Tetragonal Au2Ni2AsP from first principles

This crystal was derived from Rh2Ni2AsP (P4mm) by replacing Rh by Au.

Method
Our DFT code relaxed the cell in r2SCAN, with our DFT code's soft PAW datasets, plane waves to 500 eV, Gaussian smearing of 0.1 eV. A copy was also relaxed with PBEsol (our DFT code).

Computing times, on virtual CPUs of a shared AMD EPYC server
Method | k-points | One run
r2SCAN (our DFT code) | 12×12×7 | 2.1 min on 1 CPU
PBEsol (our DFT code) | 12×12×7 | 73 s on 1 CPU
r2SCAN (our DFT code, second run) | 12×12×7 | 2.7 min on 1 CPU
MS-PBEl (VASP) | 12×12×7 | not given
HSE06 (our DFT code) | 10×10×6 | 65 s on 8 CPUs
PBEsol+DMFT (w2dynamics) | 12×12×8 | not given
One run is the wall time to compute the 6-atom cell from scratch, at fixed geometry with those k-points, plus any analysis of its bands, orbitals and charges, which differs between methods. DMFT's k-points and times are for primitive cells, which can have fewer atoms, and one run covers its bands and all the iterations of its loop.

A machine-learned potential finds that this structure, once disturbed, distorts and gains at least 57 meV per atom. The properties listed below are for a state with no moment on Ni. The formation energy's elemental references include orthorhombic P. The plasma energy is the unscreened one, from the bands' slopes on the Fermi surface, which was sampled on a fine grid of its own, and not on the k-mesh. It is not the plasmon's energy, which is shifted by transitions between bands. Among metals that have been measured, Drude fits to optical data mostly come within 10% of such values for simple and noble metals. They are up to about 40% lower for transition metals and their compounds, and lower still for strongly correlated ones. The mean over directions is a root mean square. Spin-orbit coupling can matter with Au: in tests on metals with 5d elements, it lowered the plasma energy by 5% typically and 17% at most. The product ρλ of resistivity and mean free path follows from the Fermi surface alone, which was sampled on a fine grid of its own, and not on the k-mesh. It assumes one mean free path λ for all electrons, and gives neither ρ nor λ by itself. The smaller it is, the less resistivity a thin film's or wire's surfaces add. As a guide to real films it is rough: among metals that have been measured, fits to resistivity against thickness match it for some, and are larger for most, at times tenfold. The mean over directions is a harmonic one. Spin-orbit coupling can matter with Au: in tests on W and Pt, it raised ρλ by 10 to 25%.

Structure
data_Au2Ni2AsP
_symmetry_space_group_name_H-M 'P4mm'
_symmetry_Int_Tables_number 99
_cell_length_a 3.948
_cell_length_b 3.948
_cell_length_c 5.781
_cell_angle_alpha 90
_cell_angle_beta 90
_cell_angle_gamma 90
loop_
_atom_site_label
_atom_site_fract_x
_atom_site_fract_y
_atom_site_fract_z
P1 0.5 0.5 0.2116
Ni1 0 0.5 0.9997
As1 0 0 0.7552
Au1 0 0 0.3156
Au2 0.5 0.5 0.6412

Properties
Method | Formation energy (eV/atom) | Volume per atom (Å³) | Drude plasma energy (mean over directions), in eV | Resistivity times mean free path, ρλ (mean over directions), in 10⁻¹⁶ Ω m²
r2SCAN | −0.022 | 15.02 | 5.58 | 9.46
PBEsol | −0.082 | 14.64 | 5.48 | 9.43

It has no band gap in r2SCAN. It has none in HSE06 either. Dynamical mean-field theory (PBEsol+DMFT in w2dynamics; U = 8.5 eV and J = 0.93 eV on Ni d; a static U of 2 eV on As p and 2 eV on P p) describes the paramagnet at 600 K. Such results depend on U and J, and some true Mott insulators stay metals. The paramagnet is a Fermi liquid. It has a mass enhancement of 1.2 and no large unscreened d moment.

Stability
At 0 K, PBEsol finds it unstable against strain.